Crystal record: TiNb3C2P2 (P3m1)

The starting structure is a calculated one from the Open Quantum Materials Database.

Method
Structure relaxed by r2SCAN in our DFT code. Also run on that structure: RPA@r2SCAN (VASP). Relaxed separately: PBEsol (our DFT code) and the hybrid HSE12s+SOC (our DFT code).

Computing times, on virtual CPUs of a shared AMD EPYC server
Method | k-points | One run
r2SCAN (our DFT code) | 13×13×3 | 58 s on 1 CPU
r2SCAN (VASP) | 13×13×3 | not given
PBEsol (our DFT code) | 13×13×3 | 38 s on 1 CPU
r2SCAN+rVV10+SOC (our DFT code) | 13×13×3 | 3 min on 1 CPU
HSE06 (our DFT code) | 11×11×3 | 75 s on 4 CPUs
HSE12s+SOC (our DFT code) | 11×11×3 | 8.9 min on 16 CPUs
RPA@r2SCAN (VASP) | n/a | not given
One run is the wall time to compute the 8-atom cell from scratch, at fixed geometry with those k-points, plus any analysis of its bands, orbitals and charges, which differs between methods. The RPA's time for a cell covers about twenty starts of its program, on the primitive cell and several k-meshes, which count as one run.

The formation energy's elemental references include diamond-cubic C and orthorhombic P. The RPA's numerical error is about 5 meV per atom in a crystal with a clear gap and 15 in one without, or at times three times that, so it doesn't resolve smaller differences. HSE12s+SOC tends to make a metal's bands too wide and its moments too large, so a GGA is often nearer to measurement. HSE12s is a refit of the screened hybrid HSE06, with more exact exchange of half the range. The density of states is a broadened average over interpolated bands, and can be 20% or more from the value at the Fermi level itself.

Structure
The crystal is trigonal (P3m1). Its primitive cell in POSCAR format:
TiNb3C2P2
1.0
3.276 0 0
-1.638 2.8371 0
0 0 11.5069
C P Ti Nb
2 2 1 3
Direct
0.6667 0.3333 0.3984
0.6667 0.3333 0.9056
0 0 0.6512
0.3333 0.6667 0.1464
0 0 0.0001
0 0 0.2969
0.3333 0.6667 0.4992
0.3333 0.6667 0.8007

Properties
Formation energy (eV/atom): r2SCAN gives −1.008, PBEsol gives −0.978, RPA@r2SCAN gives −0.960
Volume per atom (Å³): r2SCAN gives 13.37, PBEsol gives 13.04, HSE12s+SOC gives 13.05
Density of states at E_F (states/eV per atom): r2SCAN gives 0.27, PBEsol gives 0.27, HSE12s+SOC gives 0.23

It has no band gap in r2SCAN, and the states at the Fermi level are mainly Nb d and Ti d. It has none in HSE06 or HSE12s+SOC either.

Stability
At 0 K, the machine-learned potential MACE-MPA-0 finds no imaginary vibration in a supercell of 32 atoms.